Relaxed structures: TaS2

Superlattices of TaS2 and NbS2 were built with (0001) interfaces. Each has n planes of Ta and then n of Nb, and n was varied. Each stands free: its atoms and lattice relaxed, so the two kinds of layer share one in-plane lattice. The two pure crystals are given unstrained, in the same structure.

TaNbS4 (P-6m2), 1 + 1 superlattice, relaxed in r2SCAN+D3(BJ):
{"group": "P-6m2", "cell": {"a": 3.326, "c": 12.034}, "sites": [["Nb", "1a", 0, 0, 0], ["S", "2h", "1/3", "2/3", 0.3713], ["S", "2i", "2/3", "1/3", 0.1291], ["Ta", "1b", 0, 0, 0.5]]}

TaNbS4 (P-6m2), 1 + 1 superlattice, relaxed in rVV10:
{"group": "P-6m2", "cell": {"a": 3.368, "c": 12.092}, "sites": [["Nb", "1a", 0, 0, 0], ["S", "2h", "1/3", "2/3", 0.3699], ["S", "2i", "2/3", "1/3", 0.1304], ["Ta", "1b", 0, 0, 0.5]]}

TaNbS4 (P-6m2), 1 + 1 superlattice, relaxed in HSE06+D3(BJ):
{"group": "P-6m2", "cell": {"a": 3.275, "c": 11.528}, "sites": [["Nb", "1a", 0, 0, 0], ["S", "2h", "1/3", "2/3", 0.3653], ["S", "2i", "2/3", "1/3", 0.1344], ["Ta", "1b", 0, 0, 0.5]]}

TaNbS4 (P-3m1), 2 + 2 superlattice, relaxed in r2SCAN+D3(BJ):
{"group": "P-3m1", "cell": {"a": 3.326, "c": 24.049}, "sites": [["Nb", "2c", 0, 0, 0.1242], ["S", "2d", "1/3", "2/3", 0.0597], ["S", "2d", "1/3", "2/3", 0.1889], ["S", "2d", "1/3", "2/3", 0.5612], ["S", "2d", "1/3", "2/3", 0.6901], ["Ta", "2c", 0, 0, 0.3743]]}

TaNbS4 (P-3m1), 2 + 2 superlattice, relaxed in rVV10:
{"group": "P-3m1", "cell": {"a": 3.368, "c": 24.166}, "sites": [["Nb", "2c", 0, 0, 0.1244], ["S", "2d", "1/3", "2/3", 0.0593], ["S", "2d", "1/3", "2/3", 0.1897], ["S", "2d", "1/3", "2/3", 0.5603], ["S", "2d", "1/3", "2/3", 0.6906], ["Ta", "2c", 0, 0, 0.3745]]}

TaNbS4 (P-3m1), 2 + 2 superlattice, relaxed in HSE06+D3(BJ):
{"group": "P-3m1", "cell": {"a": 3.277, "c": 23.064}, "sites": [["Nb", "2c", 0, 0, 0.1242], ["S", "2d", "1/3", "2/3", 0.0572], ["S", "2d", "1/3", "2/3", 0.1914], ["S", "2d", "1/3", "2/3", 0.5585], ["S", "2d", "1/3", "2/3", 0.6929], ["Ta", "2c", 0, 0, 0.3743]]}

TaNbS4 (P-6m2), 3 + 3 superlattice, relaxed in r2SCAN+D3(BJ):
{"group": "P-6m2", "cell": {"a": 3.326, "c": 36.087}, "sites": [["Nb", "1a", 0, 0, 0], ["Nb", "2g", 0, 0, 0.1657], ["S", "2h", "1/3", "2/3", 0.0431], ["S", "2h", "1/3", "2/3", 0.2895], ["S", "2h", "1/3", "2/3", 0.3754], ["S", "2i", "2/3", "1/3", 0.1227], ["S", "2i", "2/3", "1/3", 0.2088], ["S", "2i", "2/3", "1/3", 0.4571], ["Ta", "1b", 0, 0, 0.5], ["Ta", "2g", 0, 0, 0.3325]]}

TaNbS4 (P-6m2), 3 + 3 superlattice, relaxed in rVV10:
{"group": "P-6m2", "cell": {"a": 3.368, "c": 36.253}, "sites": [["Nb", "1a", 0, 0, 0], ["Nb", "2g", 0, 0, 0.1659], ["S", "2h", "1/3", "2/3", 0.0435], ["S", "2h", "1/3", "2/3", 0.2893], ["S", "2h", "1/3", "2/3", 0.3761], ["S", "2i", "2/3", "1/3", 0.1225], ["S", "2i", "2/3", "1/3", 0.2095], ["S", "2i", "2/3", "1/3", 0.4566], ["Ta", "1b", 0, 0, 0.5], ["Ta", "2g", 0, 0, 0.3326]]}

TaNbS4 (P-6m2), 3 + 3 superlattice, relaxed in HSE06+D3(BJ):
{"group": "P-6m2", "cell": {"a": 3.278, "c": 34.606}, "sites": [["Nb", "1a", 0, 0, 0], ["Nb", "2g", 0, 0, 0.1657], ["S", "2h", "1/3", "2/3", 0.0447], ["S", "2h", "1/3", "2/3", 0.2876], ["S", "2h", "1/3", "2/3", 0.3772], ["S", "2i", "2/3", "1/3", 0.121], ["S", "2i", "2/3", "1/3", 0.2105], ["S", "2i", "2/3", "1/3", 0.4552], ["Ta", "1b", 0, 0, 0.5], ["Ta", "2g", 0, 0, 0.3324]]}

TaNbS4 (P-3m1), 4 + 4 superlattice, relaxed in r2SCAN+D3(BJ):
{"group": "P-3m1", "cell": {"a": 3.326, "c": 48.099}, "sites": [["Nb", "2c", 0, 0, 0.0623], ["Nb", "2c", 0, 0, 0.1867], ["S", "2d", "1/3", "2/3", 0.1544], ["S", "2d", "1/3", "2/3", 0.219], ["S", "2d", "1/3", "2/3", 0.405], ["S", "2d", "1/3", "2/3", 0.4695], ["S", "2d", "1/3", "2/3", 0.656], ["S", "2d", "1/3", "2/3", 0.7205], ["S", "2d", "1/3", "2/3", 0.9054], ["S", "2d", "1/3", "2/3", 0.97], ["Ta", "2c", 0, 0, 0.3117], ["Ta", "2c", 0, 0, 0.4373]]}

TaNbS4 (P-3m1), 4 + 4 superlattice, relaxed in rVV10:
{"group": "P-3m1", "cell": {"a": 3.368, "c": 48.353}, "sites": [["Nb", "2c", 0, 0, 0.0623], ["Nb", "2c", 0, 0, 0.1869], ["S", "2d", "1/3", "2/3", 0.1544], ["S", "2d", "1/3", "2/3", 0.2196], ["S", "2d", "1/3", "2/3", 0.4048], ["S", "2d", "1/3", "2/3", 0.4699], ["S", "2d", "1/3", "2/3", 0.6554], ["S", "2d", "1/3", "2/3", 0.7205], ["S", "2d", "1/3", "2/3", 0.9051], ["S", "2d", "1/3", "2/3", 0.9703], ["Ta", "2c", 0, 0, 0.312], ["Ta", "2c", 0, 0, 0.4373]]}

TaNbS4 (P-3m1), 4 + 4 superlattice, relaxed in HSE06+D3(BJ):
{"group": "P-3m1", "cell": {"a": 3.277, "c": 46.141}, "sites": [["Nb", "2c", 0, 0, 0.0622], ["Nb", "2c", 0, 0, 0.1866], ["S", "2d", "1/3", "2/3", 0.153], ["S", "2d", "1/3", "2/3", 0.2202], ["S", "2d", "1/3", "2/3", 0.4036], ["S", "2d", "1/3", "2/3", 0.4708], ["S", "2d", "1/3", "2/3", 0.6548], ["S", "2d", "1/3", "2/3", 0.722], ["S", "2d", "1/3", "2/3", 0.9042], ["S", "2d", "1/3", "2/3", 0.9713], ["Ta", "2c", 0, 0, 0.3116], ["Ta", "2c", 0, 0, 0.4372]]}

NbS2 (P63/mmc), relaxed in HSE06+D3(BJ):
{"group": "P6_3/mmc", "cell": {"a": 3.275, "c": 11.425}, "sites": [["Nb", "2b", 0, 0, 0.25], ["S", "4f", "1/3", "2/3", 0.1144]]}
